Crystal record: CrNbC (P2/m)

CrNbC was built from TaNbC (P2/m; itself made from Ta2C by substitution) by replacing Ta by Cr.

We optimised the atoms and lattice with plane-wave LDA in VASP, keeping the symmetry. We then ran SCAN (GPAW) on the result. For comparison we relaxed it with the machine-learned potential PET-OMat-S.

Computing times, on virtual CPUs of a shared server
Method | k-points | One run
LDA (VASP) | 7×11×7 | not given
SCAN (GPAW) | 7×11×7 | 2.7 min on 8 CPUs
PET-OMat-S | n/a | under 1 s on 1 CPU
One run is the wall time to compute the 6-atom cell from scratch, at fixed geometry with those k-points, plus any analysis of its bands, orbitals and charges, which differs between methods.

The density of states is a broadened average over interpolated bands, and can be 20% or more from the value at the Fermi level itself. The properties listed below are for a state with no moment on Cr. The formation energy's elemental references include diamond-cubic C.

The crystal is monoclinic (P2/m). Its primitive cell in JSON:
{"lattice_angstrom": [[4.5836, 0.0, -0.1982], [0.0, 2.9591, 0.0], [-0.2136, 0.0, 5.0567]], "species": ["C", "C", "Nb", "Nb", "Cr", "Cr"], "fractional": [[0.0, 0.0, 0.0], [0.0, 0.5, 0.5], [0.2842, 0.5, 0.1927], [0.7158, 0.5, 0.8073], [0.7851, 0.0, 0.3122], [0.2149, 0.0, 0.6878]]}

Property | LDA | PET-OMat-S | SCAN
Formation energy (eV/atom) | −0.292 | −0.258 | n/a
Volume per atom (Å³) | 11.41 | 12.04 | n/a
Bulk modulus (GPa) | n/a | 224 | n/a
Density of states at E_F (states/eV per atom) | 0.65 | n/a | 0.57

It has no band gap in LDA, and the states at the Fermi level are mainly Cr d and Nb d.

At 0 K, PET-OMat-S finds no imaginary vibration in a supercell of 48 atoms.